Monoclinic AuSbS2 from first principles

This crystal was derived from AuPS2 (Cm) by replacing P by Sb.

The geometry is from r2SCAN+D3(BJ) (VASP, 450 eV cutoff) under symmetry constraints. Values from the machine-learned potential PET-MAD-S 1.6+D3(BJ) follow a separate relaxation.

Computing times, on virtual CPUs of a shared Intel Xeon server
Method | k-points | One run
r2SCAN+D3(BJ) (VASP) | 11×11×9 | not given
r2SCAN+D3(BJ) (GPAW) | 11×11×9 | 6.5 min on 8 CPUs
rSCAN (GPAW) | 11×11×9 | 10 min on 4 CPUs
OFR2 (VASP) | 11×11×9 | not given
PET-MAD-S 1.6+D3(BJ) | n/a | under 1 s on 1 CPU
One run is the wall time to compute the 4-atom cell from scratch, at fixed geometry with those k-points, plus any analysis of its bands, orbitals and charges, which differs between methods.

The cell's proportions changed by 23% as it relaxed. The formation energy's elemental references include the S8 molecule.

Property | r2SCAN+D3(BJ) | PET-MAD-S 1.6+D3(BJ)
Formation energy (eV/atom) | −0.033 | −0.062
Volume per atom (Å³) | 23.22 | 23.54
Bulk modulus (GPa) | n/a | 41

It has no band gap in r2SCAN+D3(BJ). Local-orbital LDA in the program SIESTA has no result, as it relaxes the crystal to another structure.

At 0 K, PET-MAD-S 1.6+D3(BJ) finds no imaginary vibration in a supercell of 64 atoms.

The crystal is monoclinic (Cm). Its primitive cell in extended XYZ format, in Å:
4
Lattice="6.1116 -2.0191 -0.2609 6.1116 2.0191 -0.2609 -1.0135 0 3.8062" pbc="T T T"
Sb 6.278 0 2.865
S 8.31 0 1.626
S 4.738 0 0.774
Au 11.971 0 -0.4